Computed properties of CaSnZr2S6 (P4/mmm)

CaSnZr2S6 was derived from SrPbTi2O6 (P4/mmm; itself made from SrTiO3 by substitution) by replacing Sr by Ca, then replacing Ti by Zr, then replacing Pb by Sn, then replacing O by S.

How was it computed?
PBE: plane-wave DFT (our DFT code), gave the structure
SevenNet-l3i5: machine-learned potential, relaxed for itself
SCAN: meta-GGA DFT (VASP), at the PBE geometry

Computing times, on virtual CPUs of a shared Intel Xeon (Granite Rapids) server
Method | k-points | One run
PBE (our DFT code) | 5×5×3 | 10 s on 1 CPU
SCAN (VASP) | 5×5×3 | not given
SevenNet-l3i5 | n/a | under 1 s on 1 CPU
One run is the wall time to compute the 10-atom cell from scratch, at fixed geometry with those k-points, plus any analysis of its bands, orbitals and charges, which differs between methods.

A machine-learned potential finds that this structure, once disturbed, distorts and gains at least 251 meV per atom. The formation energy's elemental references include the S8 molecule.

Where are the atoms?
The crystal is tetragonal (P4/mmm). Its primitive cell in JSON:
{"lattice_angstrom": [[4.9824, 0.0, 0.0], [0.0, 4.9824, 0.0], [0.0, 0.0, 9.9689]], "species": ["S", "S", "S", "S", "S", "S", "Zr", "Zr", "Ca", "Sn"], "fractional": [[0.0, 0.5, 0.2475], [0.5, 0.0, 0.2475], [0.5, 0.5, 0.0], [0.0, 0.5, 0.7525], [0.5, 0.0, 0.7525], [0.5, 0.5, 0.5], [0.5, 0.5, 0.2493], [0.5, 0.5, 0.7507], [0.0, 0.0, 0.0], [0.0, 0.0, 0.5]]}

What does the calculation predict?
Method | Band gap (eV) | Formation energy (eV/atom) | Volume per atom (Å³) | Harmonic-mean electron mass (m_e)
PBE | 0.47 | −1.141 | 24.75 | 0.250
SevenNet-l3i5 | n/a | −1.109 | 24.73 | n/a
SCAN | 0.78 | n/a | n/a | n/a

In PBE the gap is indirect; the valence edge is mainly S p; the conduction edge is mainly Zr d.

What is known of its stability?
At 0 K, PBE finds it unstable, with imaginary vibration at the zone centre (down to 137i cm⁻¹).